Computed properties of HfZr2VN4 (C2/m)

HfZr2VN4 was built from HfZr2TiN4 (C2/m; itself made from TiN by substitution) by replacing Ti by V.

VASP relaxed the cell in r2SCAN, with PBE PAW potentials (N, V_sv, Zr_sv, Hf_pv), a 520 eV cutoff, Gaussian smearing of 0.1 eV. A copy was also relaxed with PBEsol (VASP) and the machine-learned potential PET-OMat-S.

Computing times, on virtual CPUs of a shared Intel Xeon server
Method | k-points | One run
r2SCAN (VASP) | 12×12×7 | 7.4 min on 16 CPUs
PBEsol (VASP) | 12×12×7 | 3.8 min on 12 CPUs
SCAN (VASP) | 12×12×7 | 67 min on 12 CPUs
PET-OMat-S | n/a | under 1 s on 1 CPU
One run is the wall time to compute the 8-atom cell from scratch, at fixed geometry with those k-points, plus any analysis of its bands, orbitals and charges, which differs between methods.

r2SCAN tends to overstate a metal's moments. The density of states is a broadened average over interpolated bands, and can be 20% or more from the value at the Fermi level itself. The spins were started parallel, and another order may lie lower.

Property | r2SCAN | PBEsol | PET-OMat-S
Formation energy (eV/atom) | −1.823 | −1.740 | −1.588
Spin moment per atom (μB) | 0.21 | 0.12 | n/a
Volume per atom (Å³) | 11.35 | 10.97 | 11.32
Bulk modulus (GPa) | n/a | n/a | 238
Density of states at E_F (states/eV per atom) | 0.20 | 0.37 | n/a

It has no band gap in r2SCAN.

At 0 K, PET-OMat-S finds it unstable, with imaginary vibration at the zone centre (down to 83i cm⁻¹).

The crystal is monoclinic (C2/m). Its primitive cell in extended XYZ format, in Å:
8
Lattice="-0.915 -1.6032 -5.1506 -0.915 1.6032 -5.1506 5.4982 0 0.0085" pbc="T T T"
N 1.841 0 -1.243
N 3.657 0 -6.388
N 0.011 0 -3.905
N 1.827 0 -9.05
V 0 0 0
Zr 3.699 0 -2.631
Zr -0.031 0 -7.662
Hf 1.834 0 -5.146